Relaxed structures: SnGeSSe

Sheets with different numbers of (001) layers were taken from layered SnGeSSe, stacked as in the bulk. Indices refer to the conventional cell of the ordered crystal (Pm). Each sheet stands free in vacuum, and its atoms and in-plane lattice relaxed.

SnGeSSe (Pm), relaxed in rVV10:
{"group": "Pm", "cell": {"a": 4.527, "b": 3.993, "c": 22.71, "beta": 90.23}, "sites": [["Ge", "1a", 0.6147, 0, 0.3156], ["Ge", "1a", 0.8403, 0, 0.0572], ["Ge", "1b", 0.1205, 0.5, 0.9349], ["Ge", "1b", 0.353, 0.5, 0.6947], ["S", "1a", 0.0112, 0, 0.6821], ["S", "1a", 0.5264, 0, 0.4233], ["S", "1b", 0.0245, 0.5, 0.8266], ["S", "1b", 0.4922, 0.5, 0.0683], ["Se", "1a", 0.502, 0, 0.9285], ["Se", "1a", 0.9657, 0, 0.1704], ["Se", "1b", 0.4799, 0.5, 0.5812], ["Se", "1b", 0, 0.5, 0.3197], ["Sn", "1a", 0.6363, 0, 0.8081], ["Sn", "1a", 0.9041, 0, 0.5659], ["Sn", "1b", 0.1339, 0.5, 0.4395], ["Sn", "1b", 0.3954, 0.5, 0.184]]}

A sheet of SnGeSSe (Pm), 1 layer, relaxed in rVV10:
4
Lattice="4.353 0 0 0 4.0569 0 0 0 15.8839" pbc="T T F"
Se 2.261 0 6.578
Ge 0.486 2.028 6.605
S 0.178 2.028 9.015
Sn 2.705 0 9.296

A sheet of SnGeSSe (Pm), 2 layers, relaxed in rVV10:
8
Lattice="4.5018 0 0 0 4.0071 0 0 0 21.3803" pbc="T T F"
Se 2.268 0 6.601
Ge 0.511 2.004 6.586
S 0.127 2.004 9.009
Sn 2.841 0 9.341
Ge 1.642 2.004 11.971
S 0.077 0 12.23
Se 2.207 2.004 14.532
Sn 4.158 0 14.837

A sheet of SnGeSSe (Pm), 4 layers, relaxed in rVV10:
16
Lattice="4.5142 0 0 0 3.9984 0 0 0 32.9316" pbc="T T F"
Se 2.292 0 6.617
Ge 0.535 1.999 6.599
S 0.147 1.999 9.024
Sn 2.87 0 9.36
Ge 1.621 1.999 11.965
S 0.074 0 12.249
Se 2.201 1.999 14.543
Sn 4.125 0 14.887
Sn 0.646 1.999 17.744
S 2.425 0 18.111
Se 0.056 1.999 20.468
Ge 2.827 0 20.557
Sn 1.878 1.999 23.55
Se 4.435 0 23.827
S 2.312 1.999 26.167
Ge 3.907 0 26.363
